Relaxed structures: W3Mo2

Films of W3Mo2 with (110) faces were cut to different thicknesses. Each has the bulk's composition, and bare surfaces. The in-plane lattice was held at the bulk's, and all atoms relaxed.

The (110) surface of W3Mo2 (I4/mmm), 4.4 Å film, relaxed in PBEsol:
10
Lattice="4.4463 0 0 -2.2232 7.8625 0 0 0 15.2232" pbc="T T F"
W 0 0 6.579
W 2.223 1.565 6.603
Mo 0 3.147 6.599
Mo 2.223 4.716 6.599
W 0 6.297 6.603
W 2.223 0 8.644
W 0 1.565 8.62
Mo 2.223 3.147 8.624
Mo 0 4.716 8.624
W 2.223 6.297 8.62

The (110) surface of W3Mo2 (I4/mmm), 6.7 Å film, relaxed in PBEsol:
15
Lattice="4.4463 0 0 -2.2232 7.8625 0 0 0 17.4463" pbc="T T F"
W 0 0 6.571
W 2.223 1.572 6.585
Mo 0 3.137 6.568
Mo 2.223 4.726 6.568
W 0 6.291 6.585
W 2.223 0 8.723
W 0 1.58 8.723
Mo 2.223 3.152 8.723
Mo 0 4.711 8.723
W 2.223 6.282 8.723
W 0 0 10.875
W 2.223 1.572 10.861
Mo 0 3.137 10.878
Mo 2.223 4.726 10.878
W 0 6.291 10.861

The (110) surface of W3Mo2 (I4/mmm), 8.9 Å film, relaxed in PBEsol:
20
Lattice="4.4463 0 0 -2.2232 7.8625 0 0 0 19.6695" pbc="T T F"
W 0 0 6.572
W 2.223 1.565 6.583
Mo 0 3.14 6.564
Mo 2.223 4.723 6.564
W 0 6.298 6.583
W 2.223 0 8.723
W 0 1.582 8.717
Mo 2.223 3.152 8.717
Mo 0 4.71 8.717
W 2.223 6.28 8.717
W 0 0 10.947
W 2.223 1.582 10.952
Mo 0 3.152 10.953
Mo 2.223 4.71 10.953
W 0 6.28 10.952
W 2.223 0 13.098
W 0 1.565 13.086
Mo 2.223 3.14 13.106
Mo 0 4.723 13.106
W 2.223 6.298 13.086
